Relaxed structures: Sn3GeSi2

One point defect at a time was put into Sn3GeSi2: Sn-on-Ge antisite (next to 1 Si and 3 Sn); Sn vacancy (site 3 of 6). The perfect cell has 36 atoms. Its lattice was held, and the atoms relaxed.

A neutral Sn-on-Ge antisite (next to 1 Si and 3 Sn) in Sn3GeSi2 (Cm), 36-atom cell, relaxed in r2SCAN:
36
Lattice="-7.0527 -6.4257 0.0193 7.0527 -6.4257 -0.0193 -5.1589 0 10.9707" pbc="T T T"
Ge -5.087 -8.564 1.005
Ge 1.945 -6.426 0.985
Ge -5.087 -4.288 1.005
Sn -0.633 -10.709 1.481
Sn -0.635 -6.426 1.484
Sn -0.633 -2.143 1.481
Si -1.202 -8.564 2.878
Si -8.295 -6.426 2.878
Si -1.202 -4.287 2.878
Sn -3.811 -8.567 3.3
Sn 3.218 -6.426 3.291
Sn -3.811 -4.285 3.3
Si -4.696 -6.426 4.489
Si 2.449 -8.58 4.566
Si 2.449 -4.271 4.566
Si 0.089 -8.58 4.87
Si -7.036 -6.426 4.873
Si 0.089 -4.272 4.87
Sn -0.708 -10.707 6.188
Sn -0.588 -6.426 6.176
Sn -0.708 -2.144 6.188
Ge -3.329 -10.732 6.624
Ge -3.329 -2.119 6.624
Sn -3.336 -6.426 6.652
Sn -10.854 -6.426 8.108
Sn -3.855 -8.678 8.158
Sn -3.855 -4.173 8.158
Sn -6.567 -8.582 8.781
Sn 0.545 -6.426 8.765
Sn -6.567 -4.269 8.781
Si -7.06 -10.718 10.175
Si -7.035 -6.426 10.168
Si -7.06 -2.134 10.175
Sn -2.534 -8.572 10.609
Sn -9.567 -6.426 10.601
Sn -2.534 -4.279 10.609

A neutral Sn-on-Ge antisite (next to 1 Si and 3 Sn) in Sn3GeSi2 (Cm), 36-atom cell, relaxed in PBEsol:
36
Lattice="-7.0285 -6.4106 0.0112 7.0285 -6.4106 -0.0112 -5.1288 0 10.9302" pbc="T T T"
Ge -5.068 -8.543 0.997
Ge 1.937 -6.411 0.985
Ge -5.068 -4.279 0.997
Sn -0.632 -10.684 1.48
Sn -0.636 -6.411 1.484
Sn -0.632 -2.138 1.48
Si -1.194 -8.544 2.872
Si -8.265 -6.411 2.862
Si -1.194 -4.277 2.872
Sn -3.791 -8.547 3.287
Sn 3.21 -6.411 3.285
Sn -3.791 -4.275 3.287
Si 2.444 -8.56 4.548
Si -4.675 -6.411 4.465
Si 2.444 -4.261 4.548
Si 0.094 -8.56 4.858
Si -7.006 -6.411 4.852
Si 0.094 -4.261 4.858
Sn -0.697 -10.682 6.166
Sn -0.577 -6.411 6.156
Sn -0.697 -2.139 6.166
Ge -3.312 -10.707 6.595
Sn -3.319 -6.411 6.624
Ge -3.312 -2.114 6.595
Sn -3.831 -8.659 8.126
Sn -10.805 -6.411 8.068
Sn -3.831 -4.162 8.126
Sn -6.538 -8.562 8.745
Sn 0.553 -6.411 8.738
Sn -6.538 -4.259 8.745
Si -7.021 -10.693 10.137
Si -6.994 -6.411 10.13
Si -7.021 -2.128 10.137
Sn -2.515 -8.552 10.571
Sn -9.522 -6.411 10.553
Sn -2.515 -4.269 10.571

A neutral Sn vacancy (site 3 of 6) in Sn3GeSi2 (Cm), 36-atom cell, relaxed in r2SCAN:
35
Lattice="-7.0527 -6.4257 0.0193 7.0527 -6.4257 -0.0193 -5.1589 0 10.9707" pbc="T T T"
Ge -4.984 -8.679 0.949
Ge -4.984 -4.173 0.949
Sn -0.532 -10.687 1.443
Sn -0.532 -2.164 1.443
Ge -0.704 -6.426 1.505
Si -1.109 -8.481 2.792
Si -1.109 -4.37 2.792
Si -8.195 -6.426 2.853
Sn 3.246 -6.426 3.049
Sn -3.745 -8.551 3.274
Sn -3.745 -4.301 3.274
Si 2.521 -8.546 4.503
Si 2.521 -4.305 4.503
Si -4.548 -6.426 4.581
Si 0.145 -8.539 4.824
Si 0.145 -4.313 4.824
Si -6.928 -6.426 4.872
Sn -0.618 -10.696 6.166
Sn -0.634 -6.426 6.193
Sn -0.618 -2.155 6.166
Ge -3.246 -10.715 6.59
Ge -3.28 -6.426 6.639
Ge -3.246 -2.136 6.59
Sn -3.722 -8.56 8.147
Sn -10.756 -6.426 8.074
Sn -3.722 -4.292 8.147
Sn 0.629 -6.426 8.75
Sn -6.476 -8.58 8.8
Sn -6.476 -4.272 8.8
Si -7.036 -10.743 10.176
Si -7.036 -2.108 10.176
Si -6.904 -6.426 10.27
Sn -9.492 -6.426 10.61
Sn -2.514 -8.19 10.764
Sn -2.514 -4.661 10.764

A neutral Sn vacancy (site 3 of 6) in Sn3GeSi2 (Cm), 36-atom cell, relaxed in PBEsol:
35
Lattice="-7.0285 -6.4106 0.0112 7.0285 -6.4106 -0.0112 -5.1288 0 10.9302" pbc="T T T"
Ge 2.034 -10.561 0.922
Ge 2.034 -2.26 0.922
Ge -0.268 -6.411 1.434
Sn -0.562 -10.643 1.458
Sn -0.562 -2.178 1.458
Si -1.095 -8.386 2.74
Si -1.095 -4.436 2.74
Si -8.196 -6.411 2.823
Sn 3.183 -6.411 2.958
Sn -3.702 -8.529 3.25
Sn -3.702 -4.292 3.25
Si 2.504 -8.524 4.465
Si -4.543 -6.411 4.548
Si 2.504 -4.297 4.465
Si 0.14 -8.529 4.786
Si -6.917 -6.411 4.833
Si 0.14 -4.292 4.786
Sn -0.606 -10.666 6.143
Sn -0.606 -2.155 6.143
Sn -0.609 -6.411 6.162
Ge -3.237 -10.682 6.561
Ge -3.247 -6.411 6.615
Ge -3.237 -2.14 6.561
Sn -3.712 -8.541 8.135
Sn -10.719 -6.411 8.055
Sn -3.712 -4.28 8.135
Sn 0.618 -6.411 8.746
Sn -6.472 -8.535 8.789
Sn -6.472 -4.286 8.789
Si -7.05 -10.706 10.145
Si -7.05 -2.116 10.145
Si -6.822 -6.411 10.318
Sn -9.409 -6.411 10.571
Sn -2.547 -8.082 10.803
Sn -2.547 -4.739 10.803
